Relaxed structures: Fe2AsI

Hydrostatic pressure was applied to Fe2AsI. The atoms and the lattice relaxed at each pressure.

Fe2AsI (R3m), spin-polarized, unstable to distortion according to a learned potential, relaxed in rev-vdW-DF2 (VASP) (doubtful: the run may have ended in a false, metastable or unconverged electronic or spin state):
{"group": "R3m", "cell": {"a": 3.623, "c": 22.025}, "sites": [["As", "3a", 0, 0, 0.3504], ["Fe", "3a", 0, 0, 0.0692], ["Fe", "3a", 0, 0, 0.4608], ["I", "3a", 0, 0, 0.8696]]}

Fe2AsI (R3m), at 1.5 GPa, spin-polarized, relaxed in rev-vdW-DF2 (VASP):
{"group": "R3m", "cell": {"a": 3.633, "c": 20.388}, "sites": [["As", "3a", 0, 0, 0.6512], ["Fe", "3a", 0, 0, 0.5379], ["Fe", "3a", 0, 0, 0.926], ["I", "3a", 0, 0, 0.1349]]}

Fe2AsI (R3m), at 3 GPa, spin-polarized, relaxed in rev-vdW-DF2 (VASP):
{"group": "R3m", "cell": {"a": 3.613, "c": 20.046}, "sites": [["As", "3a", 0, 0, 0.3472], ["Fe", "3a", 0, 0, 0.0739], ["Fe", "3a", 0, 0, 0.4624], ["I", "3a", 0, 0, 0.8666]]}

Fe2AsI (R3m), at 4.5 GPa, spin-polarized, relaxed in rev-vdW-DF2 (VASP):
{"group": "R3m", "cell": {"a": 3.593, "c": 19.786}, "sites": [["As", "3a", 0, 0, 0.3459], ["Fe", "3a", 0, 0, 0.0738], ["Fe", "3a", 0, 0, 0.4626], ["I", "3a", 0, 0, 0.8677]]}

Fe2AsI (R3m), at 6 GPa, spin-polarized, relaxed in rev-vdW-DF2 (VASP):
{"group": "R3m", "cell": {"a": 3.575, "c": 19.581}, "sites": [["As", "3a", 0, 0, 0.3449], ["Fe", "3a", 0, 0, 0.0738], ["Fe", "3a", 0, 0, 0.4627], ["I", "3a", 0, 0, 0.8687]]}
